KVO3 (Pbcm)

The starting structure is Materials Project mp-18815.

VASP relaxed the atoms and the lattice in PBE+U, with PBE PAW potentials (O, K_sv, V_pv), a 520 eV cutoff, Gaussian smearing of 0.05 eV, U = 3.25 eV on V d and 4×2×4 k-points along the computed cell's own vectors. r2SCAN was run once at that geometry, with no U, from the same starting spins. The spins are collinear and spin–orbit coupling is left out, so no moment has an orbital part. An atom's moment is the part within a sphere round it, so the atoms' moments needn't add up to the cell's.

Computing times, on virtual CPUs of a shared server
Method | k-points | Work | Runs | Total CPU time
PBE+U (VASP) | 4×2×4 | 1 cell of 20 atoms, relaxed | 4 | 98 min
r2SCAN (VASP) | 4×2×4 | 1 cell of 20 atoms, fixed geometry | 1 | 48 min
A total includes any relaxation, mostly from another method's geometry, and further runs for band edges, spin states, other properties or references, whose cells and meshes can differ.

The PBE+U formation energy is against the pure elements, each relaxed by the same method but with no U on V. It includes the fitted corrections of Wang et al. (2021) that the Materials Project uses: −0.687 eV for each O and −1.700 eV for each V. In a test on known compounds, such values lay typically 0.05 eV per atom from measured enthalpies, and over 0.18 in one case of ten. It doesn't show whether the crystal is stable against other compounds.

Net spin moment of the 20-atom cell: PBE+U gives 0.00 μB, r2SCAN gives 0.00 μB
Formation energy: PBE+U gives −2.416 eV/atom
Volume: PBE+U gives 16.97 Å³ per atom

In PBE+U the state given has no atom with a moment of 0.1 μB or more, and a gap at the computed k-points. Its spins started with sizes of 3 μB on V. The crystal was first relaxed from a start with parallel spins, and two other patterns of signs were then tried at that geometry. Both ended with much the same moments as the first. An order that wasn't tried may lie lower. The relaxation kept the symmetry of the atoms and their starting spins. Any distortions of under 0.02 Å were then averaged out.

The crystal is orthorhombic, Pbcm (No. 57), with a = 5.392 Å, b = 10.886 Å, c = 5.782 Å. These and the sites are of the conventional cell, and the computed one has 20 atoms.

Element | Site | Position | Spin moment in PBE+U (μB) | Spin moment in r2SCAN (μB)
O | 4d | 0.6194, 0.4767, 1/4 | 0.00 | 0.00
O | 4d | 0.1728, 0.3531, 1/4 | 0.00 | 0.00
O | 4c | 0.5917, 1/4, 0 | 0.00 | 0.00
K | 4d | 0.0546, 0.6061, 1/4 | 0.00 | 0.00
V | 4d | 0.4837, 0.3391, 1/4 | 0.00 | 0.00

The measured lattice constant a is 5.176 Å (Hawthorne and Calvo, 1977), while PBE+U gives 5.392 Å. The measured lattice constant b is 10.794 Å (Hawthorne and Calvo, 1977), while PBE+U gives 10.886 Å. The measured lattice constant c is 5.68 Å (Hawthorne and Calvo, 1977), while PBE+U gives 5.782 Å.